Relaxed structures: Hf2Ru2AsP

In Hf2Ru2AsP, one As atom in 6 (next to 6 Hf and 3 Ru) was replaced by Si, Ge or Pb. All runs used one cell of 36 atoms, in which the atoms and the lattice relaxed.

Si substituting for As (next to 6 Hf and 3 Ru) in Hf2Ru2AsP (P-6), 1 in 6, relaxed in LDA (VASP):
{"group": "P-6", "cell": {"a": 6.374, "c": 15.307}, "sites": [["As", "1f", "2/3", "1/3", 0.5], ["As", "2g", 0, 0, 0.1244], ["As", "2g", 0, 0, 0.3752], ["Hf", "6l", 0.0015, 0.5756, 0.1251], ["Hf", "6l", 0.0057, 0.579, 0.373], ["P", "1c", "1/3", "2/3", 0], ["P", "1d", "1/3", "2/3", 0.5], ["P", "2h", "1/3", "2/3", 0.2487], ["P", "2i", "2/3", "1/3", 0.2498], ["Ru", "3j", 0.0064, 0.2548, 0], ["Ru", "3k", 0.0105, 0.2549, 0.5], ["Ru", "6l", 0.0001, 0.2516, 0.2502], ["Si", "1e", "2/3", "1/3", 0]]}

Ge substituting for As (next to 6 Hf and 3 Ru) in Hf2Ru2AsP (P-6), 1 in 6, relaxed in LDA (VASP):
{"group": "P-6", "cell": {"a": 6.387, "c": 15.289}, "sites": [["As", "1f", "2/3", "1/3", 0.5], ["As", "2g", 0, 0, 0.1246], ["As", "2g", 0, 0, 0.3753], ["Ge", "1e", "2/3", "1/3", 0], ["Hf", "6l", 0.0047, 0.5778, 0.1258], ["Hf", "6l", 0.0056, 0.5797, 0.3731], ["P", "1c", "1/3", "2/3", 0], ["P", "1d", "1/3", "2/3", 0.5], ["P", "2h", "1/3", "2/3", 0.2495], ["P", "2i", "2/3", "1/3", 0.2498], ["Ru", "3j", 0.0139, 0.2563, 0], ["Ru", "3k", 0.0105, 0.255, 0.5], ["Ru", "6l", 0.0004, 0.2517, 0.2501]]}

Pb substituting for As (next to 6 Hf and 3 Ru) in Hf2Ru2AsP (P-6), 1 in 6, relaxed in LDA (VASP):
{"group": "P-6", "cell": {"a": 6.433, "c": 15.321}, "sites": [["As", "1f", "2/3", "1/3", 0.5], ["As", "2g", 0, 0, 0.1249], ["As", "2g", 0, 0, 0.3758], ["Hf", "6l", 0.0052, 0.5821, 0.3748], ["Hf", "6l", 0.017, 0.5872, 0.1316], ["P", "1c", "1/3", "2/3", 0], ["P", "1d", "1/3", "2/3", 0.5], ["P", "2h", "1/3", "2/3", 0.2549], ["P", "2i", "2/3", "1/3", 0.2521], ["Pb", "1e", "2/3", "1/3", 0], ["Ru", "3j", 0.0382, 0.2629, 0], ["Ru", "3k", 0.0103, 0.2549, 0.5], ["Ru", "6l", 0.0008, 0.2513, 0.2508]]}
